Relaxed structures: Fe3Co

In Fe3Co, a fraction x of the Co atoms was replaced by Ni. Every composition used one cell of 16 atoms with 4 of these sites, and the atoms and the lattice relaxed.

Fe3Co (Fm-3m), spin-polarized, relaxed in PBEsol (VASP):
{"group": "Fm-3m", "cell": {"a": 5.599}, "sites": [["Co", "4b", 0, 0, 0.5], ["Fe", "4a", 0, 0, 0], ["Fe", "8c", 0.25, 0.25, 0.25]]}

Fe3Co (Fm-3m), spin-polarized, relaxed in LDA (our DFT code):
{"group": "Fm-3m", "cell": {"a": 5.528}, "sites": [["Co", "4b", 0, 0, 0.5], ["Fe", "4a", 0, 0, 0], ["Fe", "8c", 0.25, 0.25, 0.25]]}

Fe3Co (Fm-3m), spin-polarized, relaxed in r2SCAN (our DFT code):
{"group": "Fm-3m", "cell": {"a": 5.681}, "sites": [["Co", "4b", 0, 0, 0.5], ["Fe", "4a", 0, 0, 0], ["Fe", "8c", 0.25, 0.25, 0.25]]}

Fe12Co3Ni (Pm-3m), spin-polarized, relaxed in LDA (our DFT code):
{"group": "Pm-3m", "cell": {"a": 5.531}, "sites": [["Co", "3d", 0, 0, 0.5], ["Fe", "1a", 0, 0, 0], ["Fe", "3c", 0, 0.5, 0.5], ["Fe", "8g", 0.2489, 0.2489, 0.2489], ["Ni", "1b", 0.5, 0.5, 0.5]]}

Fe6CoNi (P4/mmm), spin-polarized, relaxed in PBEsol (VASP):
{"group": "P4/mmm", "cell": {"a": 3.969, "c": 5.61}, "sites": [["Co", "1c", 0.5, 0.5, 0], ["Fe", "1a", 0, 0, 0], ["Fe", "1d", 0.5, 0.5, 0.5], ["Fe", "4i", 0, 0.5, 0.2475], ["Ni", "1b", 0, 0, 0.5]]}

Fe6CoNi (P4/mmm), spin-polarized, relaxed in LDA (our DFT code):
{"group": "P4/mmm", "cell": {"a": 3.914, "c": 5.531}, "sites": [["Co", "1c", 0.5, 0.5, 0], ["Fe", "1a", 0, 0, 0], ["Fe", "1d", 0.5, 0.5, 0.5], ["Fe", "4i", 0, 0.5, 0.2475], ["Ni", "1b", 0, 0, 0.5]]}

Fe6CoNi (P4/mmm), spin-polarized, relaxed in r2SCAN (our DFT code):
{"group": "P4/mmm", "cell": {"a": 4.022, "c": 5.689}, "sites": [["Co", "1c", 0.5, 0.5, 0], ["Fe", "1a", 0, 0, 0], ["Fe", "1d", 0.5, 0.5, 0.5], ["Fe", "4i", 0, 0.5, 0.2473], ["Ni", "1b", 0, 0, 0.5]]}

Fe12CoNi3 (Pm-3m), spin-polarized, relaxed in LDA (our DFT code):
{"group": "Pm-3m", "cell": {"a": 5.536}, "sites": [["Co", "1a", 0, 0, 0], ["Fe", "1b", 0.5, 0.5, 0.5], ["Fe", "3d", 0, 0, 0.5], ["Fe", "8g", 0.2487, 0.2487, 0.2487], ["Ni", "3c", 0, 0.5, 0.5]]}

Fe12CoNi3 (Pm-3m), spin-polarized, relaxed in r2SCAN (our DFT code):
{"group": "Pm-3m", "cell": {"a": 5.696}, "sites": [["Co", "1a", 0, 0, 0], ["Fe", "1b", 0.5, 0.5, 0.5], ["Fe", "3d", 0, 0, 0.5], ["Fe", "8g", 0.2486, 0.2486, 0.2486], ["Ni", "3c", 0, 0.5, 0.5]]}

Fe3Ni (Fm-3m), spin-polarized, relaxed in PBEsol (VASP):
{"group": "Fm-3m", "cell": {"a": 5.62}, "sites": [["Fe", "4a", 0, 0, 0], ["Fe", "8c", 0.25, 0.25, 0.25], ["Ni", "4b", 0, 0, 0.5]]}

Fe3Ni (Fm-3m), spin-polarized, relaxed in LDA (our DFT code):
{"group": "Fm-3m", "cell": {"a": 5.538}, "sites": [["Fe", "4a", 0, 0, 0], ["Fe", "8c", 0.25, 0.25, 0.25], ["Ni", "4b", 0, 0, 0.5]]}

Fe3Ni (Fm-3m), spin-polarized, relaxed in r2SCAN (our DFT code):
{"group": "Fm-3m", "cell": {"a": 5.704}, "sites": [["Fe", "4a", 0, 0, 0], ["Fe", "8c", 0.25, 0.25, 0.25], ["Ni", "4b", 0, 0, 0.5]]}
